Relaxed structures: Zn3P2

In Zn3P2, every Zn atom was replaced by Mg, Cd or Hg. Each began in the structure of Zn3P2, and the atoms and the lattice relaxed within its symmetry.

Zn3P2 (Pn-3m), unstable to distortion according to a learned potential, relaxed in PBEsol (GPAW):
{"group": "Pn-3m", "origin": 2, "cell": {"a": 5.619}, "sites": [["P", "4b", 0, 0, 0], ["Zn", "6d", 0.25, 0.25, 0.75]]}

Zn3P2 (Pn-3m), unstable to distortion according to a learned potential, relaxed in r2SCAN (GPAW):
{"group": "Pn-3m", "origin": 2, "cell": {"a": 5.64}, "sites": [["P", "4b", 0, 0, 0], ["Zn", "6d", 0.25, 0.25, 0.75]]}

Zn3P2 (Pn-3m), unstable to distortion according to a learned potential, relaxed in PBE+D3 (CP2K):
{"group": "Pn-3m", "origin": 2, "cell": {"a": 5.65}, "sites": [["P", "4b", 0, 0, 0], ["Zn", "6d", 0.25, 0.25, 0.75]]}

Mg3P2 (Pn-3m), relaxed in PBEsol (GPAW):
{"group": "Pn-3m", "origin": 2, "cell": {"a": 5.982}, "sites": [["Mg", "6d", 0.25, 0.25, 0.75], ["P", "4b", 0, 0, 0]]}

Mg3P2 (Pn-3m), relaxed in PBE+D3 (CP2K):
{"group": "Pn-3m", "origin": 2, "cell": {"a": 6.011}, "sites": [["Mg", "6d", 0.25, 0.25, 0.75], ["P", "4b", 0, 0, 0]]}

Cd3P2 (Pn-3m), unstable to distortion according to a learned potential, relaxed in PBEsol (GPAW):
{"group": "Pn-3m", "origin": 2, "cell": {"a": 6.131}, "sites": [["Cd", "6d", 0.25, 0.25, 0.75], ["P", "4b", 0, 0, 0]]}

Cd3P2 (Pn-3m), unstable to distortion according to a learned potential, relaxed in PBE+D3 (CP2K):
{"group": "Pn-3m", "origin": 2, "cell": {"a": 6.213}, "sites": [["Cd", "6d", 0.25, 0.25, 0.75], ["P", "4b", 0, 0, 0]]}

Hg3P2 (Pn-3m), unstable to distortion according to a learned potential, relaxed in PBEsol (GPAW):
{"group": "Pn-3m", "origin": 2, "cell": {"a": 6.245}, "sites": [["Hg", "6d", 0.25, 0.25, 0.75], ["P", "4b", 0, 0, 0]]}

Hg3P2 (Pn-3m), unstable to distortion according to a learned potential, relaxed in PBE+D3 (CP2K):
{"group": "Pn-3m", "origin": 2, "cell": {"a": 6.293}, "sites": [["Hg", "6d", 0.25, 0.25, 0.75], ["P", "4b", 0, 0, 0]]}
